Relaxed structures: MgPd7As2Te2

In MgPd7As2Te2, one Te atom in 4 was replaced by S, Cl or Se. All runs used one cell of 24 atoms, in which the atoms and the lattice relaxed.

S substituting for Te in MgPd7As2Te2 (I4/mmm), 1 in 4, relaxed in r2SCAN:
24
Lattice="-3.9094 3.9094 0 -3.9094 -3.9094 0 1.9547 1.9547 14.6486" pbc="T T T"
Pd -1.955 -1.955 0.003
Mg -3.909 0 -0.001
Mg 0 0 0.001
Pd -3.91 -1.953 2.034
Pd -5.863 -0.001 2.034
Pd -1.956 0.001 2.034
Pd -3.908 1.953 2.034
As -1.955 -1.955 3.481
As -1.955 1.955 3.482
Pd -1.955 -1.955 5.907
Pd -1.955 1.955 5.908
Te -3.909 0 6.089
S 0 0 6.168
Te -1.955 -1.955 8.571
Te -1.955 1.955 8.571
Pd 0 0 8.658
Pd -3.909 0 8.777
As 0 0 11.119
As -3.909 0 11.195
Pd -1.944 0.001 12.608
Pd -0.001 1.944 12.608
Pd -3.909 1.965 12.608
Pd -1.965 3.909 12.608
Pd -3.909 0 14.636

S substituting for Te in MgPd7As2Te2 (I4/mmm), 1 in 4, relaxed in PBEsol:
24
Lattice="-3.8735 3.8735 0 -3.8734 -3.8734 0 1.9367 1.9367 14.5738" pbc="T T T"
Pd -1.937 -1.937 0.002
Mg 0 0 0
Pd -3.874 -1.935 2.027
Pd -5.809 -0.001 2.027
Pd -1.938 0.001 2.027
Pd -3.872 1.935 2.027
As -1.937 -1.937 3.48
As -1.937 1.937 3.481
Pd -1.937 -1.937 5.886
Pd -1.937 1.937 5.886
Te -3.873 0 6.059
S 0 0 6.154
Te -1.937 -1.937 8.526
Te -1.937 1.937 8.526
Pd 0 0 8.606
Pd -3.873 0 8.722
As 0 0 11.046
As -3.873 0 11.12
Pd -1.927 0.001 12.539
Pd -3.873 1.947 12.539
Pd -0.001 1.927 12.539
Pd -1.947 3.873 12.539
Pd -3.873 0 14.56
Mg -1.937 1.937 14.572

Cl substituting for Te in MgPd7As2Te2 (I4/mmm), 1 in 4, relaxed in r2SCAN:
24
Lattice="-3.9326 3.9326 0 -3.932 -3.932 0 1.966 1.966 14.6276" pbc="T T T"
Pd -1.966 -1.966 0.01
Mg -3.932 0 0.003
Mg 0 0 0.006
Pd -3.933 -1.962 2.023
Pd -5.895 0 2.023
Pd -1.97 0.001 2.023
Pd -3.932 1.963 2.023
As -1.966 -1.966 3.457
As -1.966 1.966 3.456
Pd -1.966 -1.966 5.866
Pd -1.966 1.966 5.865
Cl 0 0 6.042
Te -3.932 0 6.092
Te -1.966 -1.966 8.546
Te -1.966 1.966 8.548
Pd 0 0 8.728
Pd -3.932 0 8.793
As 0 0 11.144
As -3.932 0 11.203
Pd -1.958 0.002 12.608
Pd -3.93 1.975 12.608
Pd -0.002 1.958 12.608
Pd -1.975 3.93 12.608
Pd -3.932 0 14.62

Cl substituting for Te in MgPd7As2Te2 (I4/mmm), 1 in 4, relaxed in PBEsol:
24
Lattice="-3.893 3.893 0 -3.8929 -3.8929 0 1.9464 1.9464 14.5581" pbc="T T T"
Pd -1.946 -1.946 0.007
Mg -3.893 0 0.001
Mg 0 0 0.004
Pd -3.894 -1.943 2.015
Pd -5.836 -0.001 2.015
Pd -1.949 0.001 2.015
Pd -3.892 1.944 2.015
As -1.946 -1.946 3.456
As -1.946 1.946 3.457
Pd -1.946 -1.946 5.85
Pd -1.946 1.946 5.851
Te -3.893 0 6.069
Cl 0 0 6.055
Te -1.946 -1.946 8.503
Te -1.946 1.946 8.506
Pd -3.893 0 8.741
Pd 0 0 8.665
As -3.893 0 11.131
As 0 0 11.069
Pd -1.938 0.002 12.541
Pd -0.002 1.938 12.541
Pd -3.891 1.955 12.541
Pd -1.955 3.891 12.541
Pd -3.893 0 14.547

Se substituting for Te in MgPd7As2Te2 (I4/mmm), 1 in 4, relaxed in r2SCAN:
24
Lattice="-3.92 3.92 0 -3.9201 -3.9201 0 1.96 1.96 14.6666" pbc="T T T"
Pd -1.96 -1.96 0.003
Mg -3.92 0 0.001
Mg 0 0 0.002
Pd -3.921 -1.959 2.031
Pd -5.879 -0.001 2.031
Pd -1.961 0.001 2.031
Pd -3.919 1.959 2.031
As -1.96 -1.96 3.473
As -1.96 1.96 3.473
Pd -1.96 -1.96 5.902
Pd -1.96 1.96 5.902
Te -3.92 0 6.093
Se 0 0 6.125
Te -1.96 -1.96 8.578
Te -1.96 1.96 8.578
Pd 0 0 8.718
Pd -3.92 0 8.786
As -3.92 0 11.214
As 0 0 11.167
Pd -1.954 0 12.634
Pd -3.92 1.966 12.634
Pd 0 1.954 12.634
Pd -1.966 3.92 12.634
Pd -3.92 0 14.66

Se substituting for Te in MgPd7As2Te2 (I4/mmm), 1 in 4, relaxed in PBEsol:
24
Lattice="-3.8842 3.8842 0 -3.8842 -3.8842 0 1.9421 1.9421 14.5932" pbc="T T T"
Pd -1.942 -1.942 0.002
Mg -3.884 0 0
Mg 0 0 0.002
Pd -3.885 -1.941 2.023
Pd -5.825 -0.001 2.023
Pd -1.943 0.001 2.023
Pd -3.884 1.941 2.023
As -1.942 -1.942 3.471
As -1.942 1.942 3.471
Pd -1.942 -1.942 5.879
Pd -1.942 1.942 5.879
Te -3.884 0 6.066
Se 0 0 6.109
Te -1.942 -1.942 8.531
Te -1.942 1.942 8.53
Pd -3.884 0 8.734
Pd 0 0 8.669
As -3.884 0 11.14
As 0 0 11.097
Pd -1.936 0 12.567
Pd -3.884 1.948 12.567
Pd 0 1.936 12.567
Pd -1.948 3.884 12.567
Pd -3.884 0 14.586
